BaSrAsBr (R3m)

BaSrAsBr was built from BaSrNBr (R3m) by replacing N by As.

How was it computed?
r2SCAN: meta-GGA DFT (VASP), gave the structure
HSE06: hybrid DFT (VASP), relaxed for itself

Computing times, on virtual CPUs of a shared Intel Xeon server
Method | k-points | One run
r2SCAN (VASP) | 7×7×7 | 3.7 min on 1 CPU
LAK (VASP) | 7×7×7 | 2.6 min on 2 CPUs
DSH (VASP) | 4×4×4 | 5.4 min on 6 CPUs
HSE06 (VASP) | 4×4×4 | 2.1 min on 16 CPUs
One run is the wall time to compute the 4-atom cell from scratch, at fixed geometry with those k-points, plus any analysis of its bands, orbitals and charges, which differs between methods. One run of DSH (VASP) leaves out the run for its permittivity. Semilocal runs correct the energies, forces and stresses of HSE06 (VASP) for a coarse k-mesh, and a single run's time leaves them out.

The formation energy's elemental references include the Br2 molecule. For the thermal conductivity, force constants were fitted to randomly displaced supercells, with k-meshes of their own, for the phonons' Boltzmann equation with three-phonon, four-phonon and isotope scattering. The crystal is perfect, ordered and at its 0 K volume, and conduction and scattering by electrons are left out. With r2SCAN or PBEsol, half of about 90 measured crystals came within a fifth and nine in ten within a factor of 2, not counting the softest and most anharmonic, for which no value is given. Heat that tunnels between modes is added, by Wigner's formula. Where no program gave Born charges under r2SCAN, PBEsol's were used, which in eleven tests changed a value by up to 4%. Where vibrations are sensitive to thermal motion, as here, PBEsol has typically come out a sixth too low. A random alloy can conduct several times less than an ordered one, and tens of times less if its masses differ widely. A learned potential lacks long-range dipole forces, and is typically 10 to 25% from DFT. The HSE06 k-mesh is coarse, which can put its gap about 0.05 eV off.

What does the calculation predict?
Property | r2SCAN | HSE06
Band gap (eV) | 1.83 | 2.21
Formation energy (eV/atom) | −1.880 | −1.765
Volume per atom (Å³) | 36.23 | 36.42
Mean lattice thermal conductivity at 300 K (W/(m K)) | 1.22 | n/a

In r2SCAN the gap is nearly direct; the valence edge is mainly As p; the conduction edge is mainly Sr d and Ba d. vdW-DF2 typically makes a semiconductor's gap 1.0 eV too narrow. VdW-DF2 in the program VASP disagrees on the band gap, giving 1.06 eV. LDA in the program GPAW disagrees on the volume per atom, giving 33.38 Å³.

What is known of its stability?
At 0 K, r2SCAN finds no imaginary vibration at the zone centre.

Where are the atoms?
The crystal is trigonal, R3m (No. 160, hexagonal axes), with a = 4.583 Å, c = 23.902 Å. Its sites are As 3a (0, 0, 0.3980); Br 3a (0, 0, 0.2199); Sr 3a (0, 0, 0.7979); Ba 3a (0, 0, 0.9902).